Relaxed structures: CoIn4

In CoIn4, every Co atom was replaced by Fe, Cu or Ir. Each began in the structure of CoIn4, and the atoms and the lattice relaxed within its symmetry.

CoIn4 (Im-3m), spin-polarized, unstable to distortion according to a learned potential, relaxed in PBEsol (Quantum ESPRESSO):
{"group": "Im-3m", "cell": {"a": 6.032}, "sites": [["Co", "2a", 0, 0, 0], ["In", "8c", 0.25, 0.25, 0.25]]}

CoIn4 (Im-3m), spin-polarized, unstable to distortion according to a learned potential, relaxed in LDA (VASP):
{"group": "Im-3m", "cell": {"a": 5.975}, "sites": [["Co", "2a", 0, 0, 0], ["In", "8c", 0.25, 0.25, 0.25]]}

CoIn4 (Im-3m), spin-polarized, unstable to distortion according to a learned potential, relaxed in MS0 (VASP):
{"group": "Im-3m", "cell": {"a": 6.097}, "sites": [["Co", "2a", 0, 0, 0], ["In", "8c", 0.25, 0.25, 0.25]]}

CoIn4 (Im-3m), spin-polarized, unstable to distortion according to a learned potential, relaxed in HSE06 (our DFT code):
{"group": "Im-3m", "cell": {"a": 6.176}, "sites": [["Co", "2a", 0, 0, 0], ["In", "8c", 0.25, 0.25, 0.25]]}

FeIn4 (Im-3m), relaxed in r2SCAN (our DFT code):
{"group": "Im-3m", "cell": {"a": 6.083}, "sites": [["Fe", "2a", 0, 0, 0], ["In", "8c", 0.25, 0.25, 0.25]]}

FeIn4 (Im-3m), relaxed in PBEsol (Quantum ESPRESSO):
{"group": "Im-3m", "cell": {"a": 6.028}, "sites": [["Fe", "2a", 0, 0, 0], ["In", "8c", 0.25, 0.25, 0.25]]}

FeIn4 (Im-3m), relaxed in LDA (VASP):
{"group": "Im-3m", "cell": {"a": 5.971}, "sites": [["Fe", "2a", 0, 0, 0], ["In", "8c", 0.25, 0.25, 0.25]]}

FeIn4 (Im-3m), relaxed in MS0 (VASP):
{"group": "Im-3m", "cell": {"a": 6.064}, "sites": [["Fe", "2a", 0, 0, 0], ["In", "8c", 0.25, 0.25, 0.25]]}

FeIn4 (Im-3m), relaxed in HSE06 (our DFT code):
{"group": "Im-3m", "cell": {"a": 6.09}, "sites": [["Fe", "2a", 0, 0, 0], ["In", "8c", 0.25, 0.25, 0.25]]}

CuIn4 (Im-3m), unstable to distortion according to a learned potential, relaxed in PBEsol (Quantum ESPRESSO):
{"group": "Im-3m", "cell": {"a": 6.175}, "sites": [["Cu", "2a", 0, 0, 0], ["In", "8c", 0.25, 0.25, 0.25]]}

CuIn4 (Im-3m), unstable to distortion according to a learned potential, relaxed in LDA (VASP):
{"group": "Im-3m", "cell": {"a": 6.108}, "sites": [["Cu", "2a", 0, 0, 0], ["In", "8c", 0.25, 0.25, 0.25]]}

CuIn4 (Im-3m), unstable to distortion according to a learned potential, relaxed in MS0 (VASP):
{"group": "Im-3m", "cell": {"a": 6.181}, "sites": [["Cu", "2a", 0, 0, 0], ["In", "8c", 0.25, 0.25, 0.25]]}

CuIn4 (Im-3m), unstable to distortion according to a learned potential, relaxed in HSE06 (our DFT code):
{"group": "Im-3m", "cell": {"a": 6.273}, "sites": [["Cu", "2a", 0, 0, 0], ["In", "8c", 0.25, 0.25, 0.25]]}

IrIn4 (Im-3m), unstable to distortion according to a learned potential, relaxed in PBEsol (Quantum ESPRESSO):
{"group": "Im-3m", "cell": {"a": 6.199}, "sites": [["In", "8c", 0.25, 0.25, 0.25], ["Ir", "2a", 0, 0, 0]]}

IrIn4 (Im-3m), unstable to distortion according to a learned potential, relaxed in LDA (VASP):
{"group": "Im-3m", "cell": {"a": 6.158}, "sites": [["In", "8c", 0.25, 0.25, 0.25], ["Ir", "2a", 0, 0, 0]]}

IrIn4 (Im-3m), unstable to distortion according to a learned potential, relaxed in MS0 (VASP):
{"group": "Im-3m", "cell": {"a": 6.204}, "sites": [["In", "8c", 0.25, 0.25, 0.25], ["Ir", "2a", 0, 0, 0]]}

IrIn4 (Im-3m), unstable to distortion according to a learned potential, relaxed in HSE06 (our DFT code):
{"group": "Im-3m", "cell": {"a": 6.234}, "sites": [["In", "8c", 0.25, 0.25, 0.25], ["Ir", "2a", 0, 0, 0]]}

IrIn4 (Im-3m), held on the lattice of CoIn4, relaxed in r2SCAN (our DFT code):
{"group": "Im-3m", "cell": {"a": 6.126}, "sites": [["In", "8c", 0.25, 0.25, 0.25], ["Ir", "2a", 0, 0, 0]]}

IrIn4 (Im-3m), held on the lattice of CoIn4, relaxed in PBEsol (Quantum ESPRESSO):
{"group": "Im-3m", "cell": {"a": 6.032}, "sites": [["In", "8c", 0.25, 0.25, 0.25], ["Ir", "2a", 0, 0, 0]]}

IrIn4 (Im-3m), held on the lattice of CoIn4, relaxed in LDA (VASP):
{"group": "Im-3m", "cell": {"a": 5.975}, "sites": [["In", "8c", 0.25, 0.25, 0.25], ["Ir", "2a", 0, 0, 0]]}

IrIn4 (Im-3m), held on the lattice of CoIn4, relaxed in MS0 (VASP):
{"group": "Im-3m", "cell": {"a": 6.096}, "sites": [["In", "8c", 0.25, 0.25, 0.25], ["Ir", "2a", 0, 0, 0]]}

IrIn4 (Im-3m), held on the lattice of CoIn4, relaxed in HSE06 (our DFT code):
{"group": "Im-3m", "cell": {"a": 6.176}, "sites": [["In", "8c", 0.25, 0.25, 0.25], ["Ir", "2a", 0, 0, 0]]}
